Computed properties of BaCaAgBi (F-43m)

The starting structure is a calculated one from the Alexandria database (agm001354439).

The geometry is from r2SCAN (VASP, 520 eV cutoff) under symmetry constraints. Single-point runs followed with G0W0@HSE06 (VASP). Values from PBEsol (VASP) follow a separate relaxation.

Computing times, on virtual CPUs of a shared Intel Xeon server
Method | k-points | One run
r2SCAN (VASP) | 8×8×8 | not given
r2SCAN (GPAW) | 8×8×8 | 2.1 min on 2 CPUs
PBEsol (VASP) | 8×8×8 | not given
r2SCAN+D3(BJ) (GPAW) | 8×8×8 | 3.1 min on 2 CPUs
TM (VASP) | 8×8×8 | not given
LC-ωPBE (VASP) | 4×4×4 | not given
HSE06 (VASP) | 4×4×4 | not given
G0W0@HSE06 (VASP) | 4×4×4 | not given
evGW0@r2SCAN (VASP) | 4×4×4 | not given
One run is the wall time to compute the 4-atom cell from scratch, at fixed geometry with those k-points, plus any analysis of its bands, orbitals and charges, which differs between methods.

The G0W0@HSE06 k-mesh misses a band edge, which was reached by a step of 0.33 eV along the r2SCAN bands. Spin-orbit coupling is left out of the properties listed below, though the crystal holds Bi.

data_BaCaAgBi
_symmetry_space_group_name_H-M 'F-43m'
_symmetry_Int_Tables_number 216
_cell_length_a 8.056
_cell_length_b 8.056
_cell_length_c 8.056
_cell_angle_alpha 90
_cell_angle_beta 90
_cell_angle_gamma 90
loop_
_atom_site_label
_atom_site_fract_x
_atom_site_fract_y
_atom_site_fract_z
Ca1 0 0 0.5
Ag1 0.25 0.25 0.25
Ba1 0 0 0
Bi1 0.25 0.25 0.75

Band gap (eV): r2SCAN gives 0.17, G0W0@HSE06 gives 0.38, PBEsol gives 0.00
Formation energy (eV/atom): r2SCAN gives −0.695, PBEsol gives −0.609
Volume per atom (Å³): r2SCAN gives 32.68, PBEsol gives 31.13
Bulk modulus (GPa): PBEsol gives 36
Shear modulus (GPa): PBEsol gives 17
Debye temperature from elasticity (K): PBEsol gives 168

The self-consistent evGW0@r2SCAN in the program VASP gives a band gap of 0.40 eV. LC-ωPBE typically makes a semiconductor's gap 4.5 eV too wide. The hybrid LC-ωPBE in the program VASP disagrees on the band gap, giving 2.83 eV.

At 0 K, r2SCAN finds no imaginary vibration at the zone centre.